Relaxed structures: Mg2CdHgTe4

In Mg2CdHgTe4, every Te atom was replaced by S or Se. Each began in the structure of Mg2CdHgTe4, and the atoms and the lattice relaxed within its symmetry.

Mg2CdHgTe4 (Pm), relaxed in PBEsol (our DFT code):
{"group": "Pm", "cell": {"a": 7.83, "b": 4.594, "c": 7.879, "beta": 109.29}, "sites": [["Cd", "1b", 0.742, 0.5, 0.7529], ["Hg", "1b", 0.2371, 0.5, 0.2561], ["Mg", "1a", 0.0072, 0, 0.003], ["Mg", "1a", 0.7393, 0, 0.2571], ["Te", "1a", 0.118, 0, 0.3964], ["Te", "1a", 0.6153, 0, 0.8824], ["Te", "1b", 0.1312, 0.5, 0.8665], ["Te", "1b", 0.6177, 0.5, 0.3778]]}

Mg2CdHgTe4 (Pm), relaxed in PBEsol+D3(BJ) (SIESTA):
{"group": "Pm", "cell": {"a": 7.581, "b": 4.585, "c": 7.606, "beta": 108.44}, "sites": [["Cd", "1b", 0.7443, 0.5, 0.754], ["Hg", "1b", 0.2226, 0.5, 0.2514], ["Mg", "1a", 0.0129, 0, 0.0006], ["Mg", "1a", 0.7416, 0, 0.2621], ["Te", "1a", 0.1246, 0, 0.4183], ["Te", "1a", 0.6053, 0, 0.8796], ["Te", "1b", 0.1434, 0.5, 0.854], ["Te", "1b", 0.6132, 0.5, 0.3722]]}

Mg2CdHgSe4 (Pm), relaxed in PBEsol (our DFT code):
{"group": "Pm", "cell": {"a": 7.287, "b": 4.395, "c": 7.324, "beta": 106.57}, "sites": [["Cd", "1b", 0.735, 0.5, 0.7502], ["Hg", "1b", 0.2449, 0.5, 0.2675], ["Mg", "1a", 0.0149, 0, 0.9948], ["Mg", "1a", 0.7316, 0, 0.2593], ["Se", "1a", 0.1019, 0, 0.3782], ["Se", "1a", 0.6324, 0, 0.8938], ["Se", "1b", 0.1258, 0.5, 0.8704], ["Se", "1b", 0.6214, 0.5, 0.3779]]}

Mg2CdHgSe4 (Pm), relaxed in HSE06 (our DFT code):
{"group": "Pm", "cell": {"a": 7.403, "b": 4.42, "c": 7.449, "beta": 106.36}, "sites": [["Cd", "1b", 0.732, 0.5, 0.748], ["Hg", "1b", 0.2509, 0.5, 0.2725], ["Mg", "1a", 0.0132, 0, 0.9945], ["Mg", "1a", 0.7323, 0, 0.2577], ["Se", "1a", 0.098, 0, 0.367], ["Se", "1a", 0.6392, 0, 0.8977], ["Se", "1b", 0.1198, 0.5, 0.8773], ["Se", "1b", 0.6225, 0.5, 0.3776]]}

Mg2CdHgSe4 (Pm), relaxed in LDA (CP2K):
{"group": "Pm", "cell": {"a": 7.162, "b": 4.384, "c": 7.196, "beta": 106.3}, "sites": [["Cd", "1b", 0.7365, 0.5, 0.7495], ["Hg", "1b", 0.2387, 0.5, 0.2684], ["Mg", "1a", 0.0198, 0, 0.9939], ["Mg", "1a", 0.7298, 0, 0.2601], ["Se", "1a", 0.1036, 0, 0.3888], ["Se", "1a", 0.6286, 0, 0.8905], ["Se", "1b", 0.1327, 0.5, 0.8658], ["Se", "1b", 0.618, 0.5, 0.3751]]}

Mg2CdHgSe4 (Pm), held on the lattice of Mg2CdHgTe4, relaxed in r2SCAN (VASP):
{"group": "Pm", "cell": {"a": 7.921, "b": 4.646, "c": 7.989, "beta": 108.97}, "sites": [["Cd", "1b", 0.7271, 0.5, 0.7487], ["Hg", "1b", 0.259, 0.5, 0.2749], ["Mg", "1a", 0.0064, 0, 0.9973], ["Mg", "1a", 0.7388, 0, 0.2538], ["Se", "1a", 0.0991, 0, 0.3434], ["Se", "1a", 0.656, 0, 0.8995], ["Se", "1b", 0.0962, 0.5, 0.8957], ["Se", "1b", 0.6253, 0.5, 0.379]]}

Mg2CdHgSe4 (Pm), held on the lattice of Mg2CdHgTe4, relaxed in HSE06 (our DFT code):
{"group": "Pm", "cell": {"a": 7.964, "b": 4.641, "c": 8.031, "beta": 109.09}, "sites": [["Cd", "1b", 0.7282, 0.5, 0.7491], ["Hg", "1b", 0.2583, 0.5, 0.2734], ["Mg", "1a", 0.0056, 0, 0.9978], ["Mg", "1a", 0.7396, 0, 0.2538], ["Se", "1a", 0.1006, 0, 0.3415], ["Se", "1a", 0.6578, 0, 0.8995], ["Se", "1b", 0.0953, 0.5, 0.8977], ["Se", "1b", 0.6224, 0.5, 0.3794]]}
